Relaxed structures: In4Ga4P3As5

In In4Ga4P3As5, one Ga atom in 12 (site 3 of 4) was replaced by Be, Al or Si. All runs used one cell of 48 atoms, in which the atoms and the lattice relaxed.

In4Ga4P3As5 (P3m1), relaxed in r2SCAN+SOC:
{"group": "P3m1", "cell": {"a": 4.091, "c": 27.122}, "sites": [["As", "1a", 0, 0, 0.71], ["As", "1a", 0, 0, 0.9647], ["As", "1c", "2/3", "1/3", 0.0988], ["As", "1c", "2/3", "1/3", 0.5904], ["As", "1c", "2/3", "1/3", 0.8451], ["Ga", "1a", 0, 0, 0.3721], ["Ga", "1a", 0, 0, 0.6197], ["Ga", "1a", 0, 0, 0.8743], ["Ga", "1c", "2/3", "1/3", 0.2576], ["In", "1a", 0, 0, 0.1366], ["In", "1c", "2/3", "1/3", 0.0022], ["In", "1c", "2/3", "1/3", 0.4929], ["In", "1c", "2/3", "1/3", 0.7477], ["P", "1a", 0, 0, 0.231], ["P", "1a", 0, 0, 0.4595], ["P", "1c", "2/3", "1/3", 0.3454]]}

In4Ga4P3As5 (P3m1), relaxed in r2SCAN0:
{"group": "P3m1", "cell": {"a": 4.07, "c": 26.969}, "sites": [["As", "1a", 0, 0, 0.7103], ["As", "1a", 0, 0, 0.9648], ["As", "1c", "2/3", "1/3", 0.0987], ["As", "1c", "2/3", "1/3", 0.5906], ["As", "1c", "2/3", "1/3", 0.845], ["Ga", "1a", 0, 0, 0.3721], ["Ga", "1a", 0, 0, 0.6198], ["Ga", "1a", 0, 0, 0.8743], ["Ga", "1c", "2/3", "1/3", 0.2574], ["In", "1a", 0, 0, 0.1363], ["In", "1c", "2/3", "1/3", 0.0021], ["In", "1c", "2/3", "1/3", 0.4931], ["In", "1c", "2/3", "1/3", 0.7477], ["P", "1a", 0, 0, 0.2307], ["P", "1a", 0, 0, 0.4597], ["P", "1c", "2/3", "1/3", 0.3454]]}

Be substituting for Ga (site 3 of 4) in In4Ga4P3As5 (P3m1), 1 in 12, relaxed in r2SCAN:
{"group": "P31m", "cell": {"a": 7.043, "c": 27.13}, "sites": [["As", "1a", 0, 0, 0.0359], ["As", "1a", 0, 0, 0.2974], ["As", "2b", "1/3", "2/3", 0.0366], ["As", "2b", "1/3", "2/3", 0.2919], ["As", "3c", 0, 0.3153, 0.4077], ["As", "3c", 0, 0.3322, 0.1564], ["As", "3c", 0, 0.3334, 0.9013], ["Be", "1a", 0, 0, 0.3816], ["Ga", "1a", 0, 0, 0.1263], ["Ga", "1a", 0, 0, 0.6267], ["Ga", "2b", "1/3", "2/3", 0.1273], ["Ga", "2b", "1/3", "2/3", 0.3834], ["Ga", "2b", "1/3", "2/3", 0.626], ["Ga", "3c", 0, 0.3336, 0.7409], ["In", "1a", 0, 0, 0.862], ["In", "2b", "1/3", "2/3", 0.862], ["In", "3c", 0, 0.3262, 0.2541], ["In", "3c", 0, 0.3319, 0.5045], ["In", "3c", 0, 0.334, 0.9976], ["P", "1a", 0, 0, 0.5403], ["P", "1a", 0, 0, 0.7682], ["P", "2b", "1/3", "2/3", 0.5392], ["P", "2b", "1/3", "2/3", 0.7682], ["P", "3c", 0, 0.3337, 0.6536]]}

Be substituting for Ga (site 3 of 4) in In4Ga4P3As5 (P3m1), 1 in 12, relaxed in PBEsol:
{"group": "P31m", "cell": {"a": 7.016, "c": 27.03}, "sites": [["As", "1a", 0, 0, 0.7018], ["As", "1a", 0, 0, 0.9643], ["As", "2b", "1/3", "2/3", 0.7078], ["As", "2b", "1/3", "2/3", 0.9634], ["As", "3c", 0, 0.6665, 0.0989], ["As", "3c", 0, 0.6681, 0.8433], ["As", "3c", 0, 0.6865, 0.5924], ["Be", "1a", 0, 0, 0.6178], ["Ga", "1a", 0, 0, 0.3732], ["Ga", "1a", 0, 0, 0.8737], ["Ga", "2b", "1/3", "2/3", 0.374], ["Ga", "2b", "1/3", "2/3", 0.616], ["Ga", "2b", "1/3", "2/3", 0.8725], ["Ga", "3c", 0, 0.6663, 0.2592], ["In", "1a", 0, 0, 0.1384], ["In", "2b", "1/3", "2/3", 0.1384], ["In", "3c", 0, 0.6658, 0.0027], ["In", "3c", 0, 0.6684, 0.4955], ["In", "3c", 0, 0.6743, 0.7457], ["P", "1a", 0, 0, 0.2322], ["P", "1a", 0, 0, 0.4598], ["P", "2b", "1/3", "2/3", 0.2321], ["P", "2b", "1/3", "2/3", 0.4611], ["P", "3c", 0, 0.6663, 0.3466]]}

Be substituting for Ga (site 3 of 4) in In4Ga4P3As5 (P3m1), 1 in 12, relaxed in r2SCAN+SOC:
{"group": "P31m", "cell": {"a": 7.042, "c": 27.117}, "sites": [["As", "1a", 0, 0, 0.7027], ["As", "1a", 0, 0, 0.9642], ["As", "2b", "1/3", "2/3", 0.7082], ["As", "2b", "1/3", "2/3", 0.9635], ["As", "3c", 0, 0.6666, 0.0987], ["As", "3c", 0, 0.6678, 0.8436], ["As", "3c", 0, 0.6847, 0.5923], ["Be", "1a", 0, 0, 0.6184], ["Ga", "1a", 0, 0, 0.3733], ["Ga", "1a", 0, 0, 0.8738], ["Ga", "2b", "1/3", "2/3", 0.3739], ["Ga", "2b", "1/3", "2/3", 0.6166], ["Ga", "2b", "1/3", "2/3", 0.8728], ["Ga", "3c", 0, 0.6664, 0.259], ["In", "1a", 0, 0, 0.1378], ["In", "2b", "1/3", "2/3", 0.1378], ["In", "3c", 0, 0.666, 0.0024], ["In", "3c", 0, 0.6681, 0.4955], ["In", "3c", 0, 0.6738, 0.746], ["P", "1a", 0, 0, 0.2317], ["P", "1a", 0, 0, 0.4598], ["P", "2b", "1/3", "2/3", 0.2317], ["P", "2b", "1/3", "2/3", 0.4609], ["P", "3c", 0, 0.6664, 0.3464]]}

Al substituting for Ga (site 3 of 4) in In4Ga4P3As5 (P3m1), 1 in 12, relaxed in r2SCAN:
{"group": "P31m", "cell": {"a": 7.088, "c": 27.123}, "sites": [["Al", "1a", 0, 0, 0.6196], ["As", "1a", 0, 0, 0.7097], ["As", "1a", 0, 0, 0.9647], ["As", "2b", "1/3", "2/3", 0.71], ["As", "2b", "1/3", "2/3", 0.9647], ["As", "3c", 0, 0.6667, 0.0989], ["As", "3c", 0, 0.6667, 0.8451], ["As", "3c", 0, 0.6667, 0.5905], ["Ga", "1a", 0, 0, 0.3721], ["Ga", "1a", 0, 0, 0.8743], ["Ga", "2b", "1/3", "2/3", 0.3721], ["Ga", "2b", "1/3", "2/3", 0.6195], ["Ga", "2b", "1/3", "2/3", 0.8743], ["Ga", "3c", 0, 0.6667, 0.2576], ["In", "1a", 0, 0, 0.1366], ["In", "2b", "1/3", "2/3", 0.1366], ["In", "3c", 0, 0.6664, 0.4929], ["In", "3c", 0, 0.6667, 0.0022], ["In", "3c", 0, 0.6669, 0.7477], ["P", "1a", 0, 0, 0.2311], ["P", "1a", 0, 0, 0.4595], ["P", "2b", "1/3", "2/3", 0.2311], ["P", "2b", "1/3", "2/3", 0.4595], ["P", "3c", 0, 0.6667, 0.3455]]}

Al substituting for Ga (site 3 of 4) in In4Ga4P3As5 (P3m1), 1 in 12, relaxed in PBEsol:
{"group": "P31m", "cell": {"a": 7.068, "c": 27.032}, "sites": [["Al", "1a", 0, 0, 0.3811], ["As", "1a", 0, 0, 0.0352], ["As", "1a", 0, 0, 0.2905], ["As", "2b", "1/3", "2/3", 0.0353], ["As", "2b", "1/3", "2/3", 0.2903], ["As", "3c", 0, 0.3333, 0.155], ["As", "3c", 0, 0.3333, 0.9007], ["As", "3c", 0, 0.3338, 0.41], ["Ga", "1a", 0, 0, 0.126], ["Ga", "1a", 0, 0, 0.6283], ["Ga", "2b", "1/3", "2/3", 0.126], ["Ga", "2b", "1/3", "2/3", 0.3811], ["Ga", "2b", "1/3", "2/3", 0.6284], ["Ga", "3c", 0, 0.3333, 0.7421], ["In", "1a", 0, 0, 0.8624], ["In", "2b", "1/3", "2/3", 0.8624], ["In", "3c", 0, 0.3332, 0.2525], ["In", "3c", 0, 0.3333, 0.9972], ["In", "3c", 0, 0.3336, 0.5076], ["P", "1a", 0, 0, 0.5407], ["P", "1a", 0, 0, 0.7683], ["P", "2b", "1/3", "2/3", 0.5408], ["P", "2b", "1/3", "2/3", 0.7683], ["P", "3c", 0, 0.3333, 0.6543]]}

Al substituting for Ga (site 3 of 4) in In4Ga4P3As5 (P3m1), 1 in 12, relaxed in r2SCAN+SOC:
{"group": "P31m", "cell": {"a": 7.086, "c": 27.118}, "sites": [["Al", "1a", 0, 0, 0.6196], ["As", "1a", 0, 0, 0.7098], ["As", "1a", 0, 0, 0.9647], ["As", "2b", "1/3", "2/3", 0.71], ["As", "2b", "1/3", "2/3", 0.9647], ["As", "3c", 0, 0.6667, 0.0988], ["As", "3c", 0, 0.6667, 0.845], ["As", "3c", 0, 0.6667, 0.5905], ["Ga", "1a", 0, 0, 0.3722], ["Ga", "1a", 0, 0, 0.8743], ["Ga", "2b", "1/3", "2/3", 0.3721], ["Ga", "2b", "1/3", "2/3", 0.6196], ["Ga", "2b", "1/3", "2/3", 0.8743], ["Ga", "3c", 0, 0.6667, 0.2576], ["In", "1a", 0, 0, 0.1366], ["In", "2b", "1/3", "2/3", 0.1366], ["In", "3c", 0, 0.6665, 0.493], ["In", "3c", 0, 0.6667, 0.0022], ["In", "3c", 0, 0.6669, 0.7477], ["P", "1a", 0, 0, 0.231], ["P", "1a", 0, 0, 0.4595], ["P", "2b", "1/3", "2/3", 0.231], ["P", "2b", "1/3", "2/3", 0.4595], ["P", "3c", 0, 0.6667, 0.3455]]}

Al substituting for Ga (site 3 of 4) in In4Ga4P3As5 (P3m1), 1 in 12, relaxed in r2SCAN0:
{"group": "P31m", "cell": {"a": 7.051, "c": 26.968}, "sites": [["Al", "1a", 0, 0, 0.3803], ["As", "1a", 0, 0, 0.0352], ["As", "1a", 0, 0, 0.2899], ["As", "2b", "1/3", "2/3", 0.0352], ["As", "2b", "1/3", "2/3", 0.2898], ["As", "3c", 0, "1/3", 0.9013], ["As", "3c", 0, 0.3333, 0.155], ["As", "3c", 0, 0.3335, 0.4095], ["Ga", "1a", 0, 0, 0.1257], ["Ga", "1a", 0, 0, 0.6279], ["Ga", "2b", "1/3", "2/3", 0.1257], ["Ga", "2b", "1/3", "2/3", 0.3803], ["Ga", "2b", "1/3", "2/3", 0.6279], ["Ga", "3c", 0, 0.3333, 0.7426], ["In", "1a", 0, 0, 0.8637], ["In", "2b", "1/3", "2/3", 0.8637], ["In", "3c", 0, 0.3332, 0.2523], ["In", "3c", 0, 0.3333, 0.9978], ["In", "3c", 0, 0.3336, 0.5069], ["P", "1a", 0, 0, 0.5403], ["P", "1a", 0, 0, 0.7693], ["P", "2b", "1/3", "2/3", 0.5403], ["P", "2b", "1/3", "2/3", 0.7693], ["P", "3c", 0, 0.3333, 0.6546]]}

Si substituting for Ga (site 3 of 4) in In4Ga4P3As5 (P3m1), 1 in 12, relaxed in r2SCAN:
{"group": "P31m", "cell": {"a": 7.106, "c": 27.039}, "sites": [["As", "1a", 0, 0, 0.7073], ["As", "1a", 0, 0, 0.965], ["As", "2b", "1/3", "2/3", 0.7106], ["As", "2b", "1/3", "2/3", 0.9642], ["As", "3c", 0, 0.6666, 0.0989], ["As", "3c", 0, 0.6684, 0.845], ["As", "3c", 0, 0.6766, 0.5912], ["Ga", "1a", 0, 0, 0.3706], ["Ga", "1a", 0, 0, 0.8746], ["Ga", "2b", "1/3", "2/3", 0.3719], ["Ga", "2b", "1/3", "2/3", 0.6205], ["Ga", "2b", "1/3", "2/3", 0.8734], ["Ga", "3c", 0, 0.6662, 0.2575], ["In", "1a", 0, 0, 0.1367], ["In", "2b", "1/3", "2/3", 0.1367], ["In", "3c", 0, 0.6659, 0.0021], ["In", "3c", 0, 0.6667, 0.7478], ["In", "3c", 0, 0.6696, 0.4923], ["P", "1a", 0, 0, 0.2315], ["P", "1a", 0, 0, 0.4586], ["P", "2b", "1/3", "2/3", 0.2314], ["P", "2b", "1/3", "2/3", 0.4605], ["P", "3c", 0, 0.6661, 0.3459], ["Si", "1a", 0, 0, 0.6196]]}

Si substituting for Ga (site 3 of 4) in In4Ga4P3As5 (P3m1), 1 in 12, relaxed in PBEsol:
{"group": "P31m", "cell": {"a": 7.082, "c": 26.936}, "sites": [["As", "1a", 0, 0, 0.0348], ["As", "1a", 0, 0, 0.2928], ["As", "2b", "1/3", "2/3", 0.0357], ["As", "2b", "1/3", "2/3", 0.2895], ["As", "3c", 0, 0.3239, 0.4091], ["As", "3c", 0, 0.3315, 0.155], ["As", "3c", 0, 0.3334, 0.9008], ["Ga", "1a", 0, 0, 0.1254], ["Ga", "1a", 0, 0, 0.6298], ["Ga", "2b", "1/3", "2/3", 0.1267], ["Ga", "2b", "1/3", "2/3", 0.3798], ["Ga", "2b", "1/3", "2/3", 0.6284], ["Ga", "3c", 0, 0.3338, 0.7426], ["In", "1a", 0, 0, 0.8629], ["In", "2b", "1/3", "2/3", 0.8629], ["In", "3c", 0, 0.3303, 0.508], ["In", "3c", 0, 0.3331, 0.2522], ["In", "3c", 0, 0.3342, 0.9976], ["P", "1a", 0, 0, 0.5417], ["P", "1a", 0, 0, 0.7682], ["P", "2b", "1/3", "2/3", 0.5396], ["P", "2b", "1/3", "2/3", 0.7683], ["P", "3c", 0, 0.3339, 0.654], ["Si", "1a", 0, 0, 0.3808]]}

Si substituting for Ga (site 3 of 4) in In4Ga4P3As5 (P3m1), 1 in 12, relaxed in r2SCAN+SOC:
{"group": "P31m", "cell": {"a": 7.104, "c": 27.034}, "sites": [["As", "1a", 0, 0, 0.035], ["As", "1a", 0, 0, 0.2927], ["As", "2b", "1/3", "2/3", 0.0358], ["As", "2b", "1/3", "2/3", 0.2894], ["As", "3c", 0, 0.3234, 0.4088], ["As", "3c", 0, 0.3316, 0.155], ["As", "3c", 0, 0.3334, 0.9011], ["Ga", "1a", 0, 0, 0.1255], ["Ga", "1a", 0, 0, 0.6294], ["Ga", "2b", "1/3", "2/3", 0.1266], ["Ga", "2b", "1/3", "2/3", 0.3795], ["Ga", "2b", "1/3", "2/3", 0.6281], ["Ga", "3c", 0, 0.3338, 0.7426], ["In", "1a", 0, 0, 0.8633], ["In", "2b", "1/3", "2/3", 0.8633], ["In", "3c", 0, 0.3304, 0.5077], ["In", "3c", 0, 0.3333, 0.2522], ["In", "3c", 0, 0.3341, 0.9979], ["P", "1a", 0, 0, 0.5414], ["P", "1a", 0, 0, 0.7685], ["P", "2b", "1/3", "2/3", 0.5395], ["P", "2b", "1/3", "2/3", 0.7686], ["P", "3c", 0, 0.3339, 0.6541], ["Si", "1a", 0, 0, 0.3804]]}
